Relaxed structures: Al3PAsSb

One point defect at a time was put into Al3PAsSb: Al vacancy (next to 3 P and 1 Sb); Al vacancy (next to 1 As and 3 Sb); As-on-P antisite. The perfect cell has 24 atoms. Its lattice was held, and the atoms relaxed.

A neutral Al vacancy (next to 3 P and 1 Sb) in Al3PAsSb (P3m1), 24-atom cell, spin-polarized, relaxed in r2SCAN (VASP):
{"group": "P3m1", "cell": {"a": 8.161, "c": 10.035}, "sites": [["Al", "1b", "1/3", "2/3", 0.3287], ["Al", "1c", "2/3", "1/3", 0.6516], ["Al", "3d", 0.0004, 0.5002, 0.0201], ["Al", "3d", 0.156, 0.312, 0.6468], ["Al", "3d", 0.3361, 0.168, 0.3217], ["As", "1c", "2/3", "1/3", 0.41], ["As", "3d", 0.165, 0.33, 0.403], ["P", "1b", "1/3", "2/3", 0.0914], ["P", "3d", 0.3565, 0.1783, 0.0887], ["Sb", "1a", 0, 0, 0.7957], ["Sb", "3d", 0.0073, 0.5037, 0.7536]]}

A neutral Al vacancy (next to 3 P and 1 Sb) in Al3PAsSb (P3m1), 24-atom cell, spin-polarized, relaxed in PBE (VASP) (doubtful):
{"group": "P3m1", "cell": {"a": 8.226, "c": 10.112}, "sites": [["Al", "1b", "1/3", "2/3", 0.3281], ["Al", "1c", "2/3", "1/3", 0.6435], ["Al", "3d", 0.1536, 0.3073, 0.6482], ["Al", "3d", 0.3322, 0.1661, 0.3144], ["Al", "3d", 0.5042, 0.0085, 0.0292], ["As", "1c", "2/3", "1/3", 0.4009], ["As", "3d", 0.1644, 0.3289, 0.4038], ["P", "1b", "1/3", "2/3", 0.0907], ["P", "3d", 0.3326, 0.1663, 0.0814], ["Sb", "1a", 0, 0, 0.8118], ["Sb", "3d", 0.0053, 0.5027, 0.7577]]}

A neutral Al vacancy (next to 1 As and 3 Sb) in Al3PAsSb (P3m1), 24-atom cell, spin-polarized, relaxed in r2SCAN (VASP):
{"group": "P3m1", "cell": {"a": 8.161, "c": 10.035}, "sites": [["Al", "1b", "1/3", "2/3", 0.0241], ["Al", "1c", "2/3", "1/3", 0.3254], ["Al", "3d", 0.1636, 0.3272, 0.3319], ["Al", "3d", 0.3318, 0.1659, 0.0171], ["Al", "3d", 0.5031, 0.0062, 0.6526], ["As", "1a", 0, 0, 0.4158], ["As", "3d", 0.5, 0.0001, 0.4064], ["P", "1c", "2/3", "1/3", 0.0863], ["P", "3d", 0.1656, 0.3312, 0.0914], ["Sb", "1b", "1/3", "2/3", 0.756], ["Sb", "3d", 0.2918, 0.1459, 0.7476]]}

A neutral Al vacancy (next to 1 As and 3 Sb) in Al3PAsSb (P3m1), 24-atom cell, spin-polarized, relaxed in PBE (VASP):
{"group": "P3m1", "cell": {"a": 8.226, "c": 10.112}, "sites": [["Al", "1b", "1/3", "2/3", 0.0247], ["Al", "1c", "2/3", "1/3", 0.3243], ["Al", "3d", 0.1632, 0.3265, 0.3318], ["Al", "3d", 0.3317, 0.1658, 0.0162], ["Al", "3d", 0.5046, 0.0091, 0.654], ["As", "1a", 0, 0, 0.4198], ["As", "3d", 0.5001, 0.0001, 0.4068], ["P", "1c", "2/3", "1/3", 0.085], ["P", "3d", 0.1654, 0.3308, 0.0913], ["Sb", "1b", "1/3", "2/3", 0.7558], ["Sb", "3d", 0.2849, 0.1424, 0.7464]]}

A neutral As-on-P antisite in Al3PAsSb (P3m1), 24-atom cell, relaxed in r2SCAN (VASP):
{"group": "P3m1", "cell": {"a": 8.161, "c": 10.035}, "sites": [["Al", "1a", 0, 0, 0.3332], ["Al", "1b", "1/3", "2/3", 0.6475], ["Al", "1c", "2/3", "1/3", 0.0207], ["Al", "3d", 0.1701, 0.3402, 0.0187], ["Al", "3d", 0.3343, 0.1671, 0.6516], ["Al", "3d", 0.5, 0.0001, 0.327], ["As", "1a", 0, 0, 0.0898], ["As", "1b", "1/3", "2/3", 0.4039], ["As", "3d", 0.3348, 0.1674, 0.4074], ["P", "3d", 0.5001, 0.0001, 0.0904], ["Sb", "1c", "2/3", "1/3", 0.7571], ["Sb", "3d", 0.1674, 0.3349, 0.7542]]}

A neutral As-on-P antisite in Al3PAsSb (P3m1), 24-atom cell, relaxed in PBE (VASP):
{"group": "P3m1", "cell": {"a": 8.226, "c": 10.112}, "sites": [["Al", "1a", 0, 0, 0.0208], ["Al", "1b", "1/3", "2/3", 0.3333], ["Al", "1c", "2/3", "1/3", 0.6476], ["Al", "3d", 0.1662, 0.3323, 0.6521], ["Al", "3d", 0.3333, 0.1666, 0.3265], ["Al", "3d", 0.5037, 0.0075, 0.0187], ["As", "1b", "1/3", "2/3", 0.0896], ["As", "1c", "2/3", "1/3", 0.4036], ["As", "3d", 0.1659, 0.3317, 0.4074], ["P", "3d", 0.3332, 0.1666, 0.0902], ["Sb", "1a", 0, 0, 0.7574], ["Sb", "3d", 0.5009, 0.0017, 0.7542]]}
